Relaxed structures: Ta2W2Se5Te3

Biaxial strain was applied to Ta2W2Se5Te3 in the (0001) plane. Positive strain is tensile. The atoms and the rest of the lattice relaxed, so that the only stress is the imposed one.

Ta2W2Se5Te3 (P3m1), -0.75% biaxial strain in the (0001) plane, relaxed in PBE+D3(BJ) (VASP):
{"group": "P3m1", "cell": {"a": 3.382, "c": 26.426}, "sites": [["Se", "1a", 0, 0, 0.1848], ["Se", "1a", 0, 0, 0.5697], ["Se", "1a", 0, 0, 0.6945], ["Se", "1c", "2/3", "1/3", 0.8078], ["Se", "1c", "2/3", "1/3", 0.936], ["Ta", "1a", 0, 0, 0.3761], ["Ta", "1a", 0, 0, 0.8719], ["Te", "1a", 0, 0, 0.0515], ["Te", "1c", "2/3", "1/3", 0.3009], ["Te", "1c", "2/3", "1/3", 0.4514], ["W", "1c", "2/3", "1/3", 0.1232], ["W", "1c", "2/3", "1/3", 0.632]]}

Ta2W2Se5Te3 (P3m1), -1.5% biaxial strain in the (0001) plane, relaxed in PBE+D3(BJ) (VASP):
{"group": "P3m1", "cell": {"a": 3.356, "c": 26.54}, "sites": [["Se", "1a", 0, 0, 0.1842], ["Se", "1a", 0, 0, 0.5701], ["Se", "1a", 0, 0, 0.6952], ["Se", "1c", "2/3", "1/3", 0.8079], ["Se", "1c", "2/3", "1/3", 0.9362], ["Ta", "1a", 0, 0, 0.3762], ["Ta", "1a", 0, 0, 0.872], ["Te", "1a", 0, 0, 0.0506], ["Te", "1c", "2/3", "1/3", 0.3004], ["Te", "1c", "2/3", "1/3", 0.4521], ["W", "1c", "2/3", "1/3", 0.1224], ["W", "1c", "2/3", "1/3", 0.6326]]}

Ta2W2Se5Te3 (P3m1), -2.25% biaxial strain in the (0001) plane, relaxed in PBE+D3(BJ) (VASP):
{"group": "P3m1", "cell": {"a": 3.331, "c": 26.655}, "sites": [["Se", "1a", 0, 0, 0.1839], ["Se", "1a", 0, 0, 0.5704], ["Se", "1a", 0, 0, 0.6956], ["Se", "1c", "2/3", "1/3", 0.8077], ["Se", "1c", "2/3", "1/3", 0.9362], ["Ta", "1a", 0, 0, 0.3765], ["Ta", "1a", 0, 0, 0.8719], ["Te", "1a", 0, 0, 0.05], ["Te", "1c", "2/3", "1/3", 0.3001], ["Te", "1c", "2/3", "1/3", 0.4528], ["W", "1c", "2/3", "1/3", 0.1219], ["W", "1c", "2/3", "1/3", 0.633]]}

Ta2W2Se5Te3 (P3m1), -2.25% biaxial strain in the (0001) plane, other dimensions held, relaxed in PBE+D3(BJ) (VASP):
{"group": "P3m1", "cell": {"a": 3.331, "c": 26.3}, "sites": [["Se", "1a", 0, 0, 0.185], ["Se", "1a", 0, 0, 0.5696], ["Se", "1a", 0, 0, 0.6962], ["Se", "1c", "2/3", "1/3", 0.8065], ["Se", "1c", "2/3", "1/3", 0.9365], ["Ta", "1a", 0, 0, 0.3766], ["Ta", "1a", 0, 0, 0.8715], ["Te", "1a", 0, 0, 0.0496], ["Te", "1c", "2/3", "1/3", 0.2996], ["Te", "1c", "2/3", "1/3", 0.4536], ["W", "1c", "2/3", "1/3", 0.1223], ["W", "1c", "2/3", "1/3", 0.6329]]}
